Relaxed structures: TiSi2

In TiSi2, one Si atom in 24 was replaced by Ge, As or In. All runs used one cell of 36 atoms, in which the atoms and the lattice relaxed.

Ge substituting for Si in TiSi2 (Fddd), 1 in 24, relaxed in r2SCAN:
36
Lattice="0 8.2389 0 7.1814 0 4.2702 7.1808 0 -4.2692" pbc="T T T"
Ti 7.18 4.121 -4.269
Si 7.179 6.9 -4.269
Si 3.597 0.716 -2.13
Ge 8.378 0.71 -2.134
Ti 5.975 2.066 -2.136
Si 3.588 3.4 -2.133
Si 8.378 3.433 -2.134
Si 5.982 4.84 -2.134
Ti 3.589 6.178 -2.134
Ti 8.378 6.17 -2.134
Si 5.963 7.498 -2.13
Ti 11.968 0.001 0.001
Si 4.787 1.342 0
Si 9.606 1.353 0.032
Si 2.393 2.782 0.001
Si 7.182 2.782 0
Si 11.968 2.789 0.001
Ti 4.787 4.117 0
Ti 9.576 4.121 0
Si 2.393 5.456 0.001
Si 7.182 5.456 0
Si 11.968 5.46 0.001
Si 4.787 6.893 0
Si 9.576 6.9 0
Ti 2.401 8.233 -0.011
Ti 7.174 8.233 0.012
Si 5.977 0.716 2.13
Ti 3.6 2.066 2.137
Ti 8.378 2.06 2.135
Si 5.986 3.4 2.133
Si 3.593 4.84 2.135
Si 8.378 4.838 2.135
Ti 5.986 6.178 2.134
Si 3.612 7.498 2.131
Si 8.378 7.52 2.135
Si 7.15 1.353 4.239

Ge substituting for Si in TiSi2 (Fddd), 1 in 24, relaxed in PBEsol:
36
Lattice="0 8.1902 0 7.1506 0 4.2584 7.1504 0 -4.258" pbc="T T T"
Ti 7.15 4.097 -4.257
Si 3.581 0.702 -2.124
Ge 8.342 0.699 -2.129
Ti 5.95 2.053 -2.131
Si 3.573 3.39 -2.127
Si 8.342 3.418 -2.129
Si 5.957 4.801 -2.129
Ti 3.573 6.141 -2.128
Ti 8.342 6.134 -2.129
Si 5.939 7.466 -2.125
Ti 11.918 0.002 0
Si 4.767 1.343 0
Si 9.562 1.354 0.029
Si 2.382 2.755 0.001
Si 7.152 2.755 -0.001
Si 11.918 2.764 0
Ti 4.767 4.093 0
Ti 9.535 4.097 0
Si 2.383 5.434 0.001
Si 7.151 5.434 0
Si 11.918 5.438 0
Si 4.767 6.843 0
Si -0.001 6.85 0
Si 9.535 6.85 0
Ti 2.391 8.185 -0.011
Ti 7.143 8.185 0.011
Si 5.953 0.702 2.125
Ti 8.342 2.048 2.129
Ti 3.584 2.053 2.131
Si 5.961 3.39 2.127
Si 3.577 4.801 2.129
Si 8.342 4.8 2.129
Ti 5.961 6.141 2.129
Si 3.595 7.466 2.125
Si 8.342 7.485 2.129
Si 7.122 1.354 4.23

As substituting for Si in TiSi2 (Fddd), 1 in 24, relaxed in r2SCAN:
36
Lattice="0 8.2403 0 7.1802 0 4.2734 7.1742 0 -4.2634" pbc="T T T"
Si 3.598 0.708 -2.109
As 8.372 0.74 -2.128
Ti 5.99 2.055 -2.131
Ti 10.754 2.055 -2.125
Si 3.589 3.398 -2.13
Si 8.372 3.468 -2.128
Si 5.978 4.838 -2.133
Si 10.765 4.838 -2.124
Ti 3.583 6.171 -2.125
Ti 8.372 6.213 -2.128
Si 5.922 7.47 -2.128
Ti 11.962 0.004 0.008
Si 4.785 1.349 0.003
Si 2.397 2.809 -0.009
Si 7.172 2.809 0.016
Si 11.962 2.794 0.008
Ti 4.785 4.12 0.003
Ti 9.572 4.113 0.009
Si 2.386 5.455 0.008
Si 7.183 5.455 -0.001
Si 11.962 5.456 0.008
Si 4.785 6.889 0.003
Si 9.583 6.892 0.02
Ti 2.388 8.238 0.018
Ti 7.181 8.238 -0.011
Si 9.626 1.354 0.064
Si 5.972 0.708 2.116
Ti 8.375 2.058 2.14
Si 5.981 3.398 2.137
Si 8.375 4.841 2.14
Ti 5.986 6.171 2.132
Si 3.648 7.47 2.134
Si 8.375 7.514 2.14
Si 7.123 1.354 4.216
Ti 7.178 4.113 4.271
Si 7.167 6.892 4.26

As substituting for Si in TiSi2 (Fddd), 1 in 24, relaxed in PBEsol:
36
Lattice="0 8.1894 0 7.1493 0 4.2607 7.144 0 -4.2518" pbc="T T T"
Si 3.581 0.695 -2.104
As 8.336 0.725 -2.123
Ti 5.965 2.041 -2.126
Ti 10.708 2.041 -2.12
Si 3.573 3.386 -2.124
Si 8.336 3.449 -2.123
Si 5.952 4.798 -2.127
Si 10.72 4.798 -2.119
Ti 3.569 6.134 -2.12
Ti 8.336 6.172 -2.123
Si 5.902 7.438 -2.123
Ti 11.911 0.005 0.007
Si 4.764 1.349 0.003
Si 2.385 2.778 -0.007
Si 7.144 2.778 0.013
Si 11.911 2.768 0.007
Ti 4.764 4.094 0.003
Ti 9.531 4.089 0.008
Si 2.377 5.432 0.007
Si 7.152 5.432 -0.001
Si 11.911 5.432 0.007
Si 4.764 6.837 0.003
Si 9.541 6.841 0.018
Ti 2.378 8.188 0.018
Ti 7.151 8.188 -0.012
Si 9.58 1.355 0.059
Si 5.948 0.695 2.11
Ti 8.339 2.045 2.133
Si 5.956 3.386 2.13
Si 8.339 4.801 2.133
Ti 5.96 6.134 2.126
Si 3.627 7.438 2.129
Si 8.339 7.478 2.133
Si 7.098 1.355 4.208
Si 7.138 6.841 4.249
Ti 7.147 4.089 4.258

In substituting for Si in TiSi2 (Fddd), 1 in 24, relaxed in r2SCAN:
36
Lattice="0 8.2839 0 7.2251 0 4.2931 7.2242 0 -4.2916" pbc="T T T"
Ti 7.223 4.156 -4.285
Si 7.239 6.954 -4.275
Si 3.64 0.72 -2.151
Ti 5.969 2.114 -2.15
In 8.429 0.709 -2.145
Si 8.429 3.482 -2.145
Si 6.008 4.873 -2.139
Ti 8.429 6.137 -2.145
Si 6.011 7.537 -2.128
Ti 2.458 8.243 -0.087
Si 4.816 1.332 0
Si 2.396 2.757 0.013
Si 7.237 2.757 -0.012
Si 12.041 2.827 0.001
Ti 4.816 4.118 0
Ti 9.634 4.156 -0.006
Si 2.416 5.474 -0.007
Si 7.217 5.474 0.008
Si 12.041 5.494 0.001
Si 4.816 6.92 0
Si 9.618 6.954 -0.016
Ti 12.041 8.274 0.001
Si 9.716 1.392 0.079
Ti 7.175 8.243 0.088
Ti 8.429 2.072 2.147
Si 6.035 3.426 2.141
Si 3.625 4.873 2.14
Si 8.429 4.862 2.147
Ti 10.834 6.221 2.142
Si 3.622 7.537 2.129
Si 8.429 7.571 2.147
Si 5.992 0.72 2.152
Ti 3.664 2.114 2.151
Si 10.823 3.426 2.153
Ti 6.024 6.221 2.152
Si 7.142 1.392 4.215

In substituting for Si in TiSi2 (Fddd), 1 in 24, relaxed in PBEsol:
36
Lattice="0 8.2329 0 7.1921 0 4.2798 7.1922 0 -4.28" pbc="T T T"
Ti 7.191 4.13 -4.274
Si 7.206 6.9 -4.265
Si 3.622 0.706 -2.145
In 8.391 0.703 -2.14
Ti 5.943 2.099 -2.145
Si 8.391 3.464 -2.14
Si 5.981 4.832 -2.135
Ti 8.391 6.103 -2.14
Si 5.981 7.502 -2.124
Ti 2.446 8.193 -0.083
Si 4.795 1.335 0
Si 2.387 2.733 0.011
Si 7.203 2.733 -0.011
Si 11.987 2.801 0
Ti 4.795 4.095 0
Ti 9.591 4.13 -0.006
Si 2.404 5.451 -0.006
Si 7.186 5.451 0.006
Si 11.987 5.473 0
Si 4.795 6.866 0
Si 9.576 6.9 -0.015
Ti 11.987 8.225 0
Si 9.667 1.39 0.074
Ti 7.143 8.193 0.083
Si 5.967 0.706 2.145
Ti 3.646 2.099 2.145
Ti 8.391 2.06 2.14
Si 6.008 3.415 2.134
Si 10.774 3.415 2.146
Si 3.608 4.832 2.134
Si 8.391 4.822 2.14
Ti 5.998 6.182 2.144
Ti 10.784 6.182 2.136
Si 3.608 7.502 2.124
Si 8.391 7.534 2.14
Si 7.115 1.39 4.206
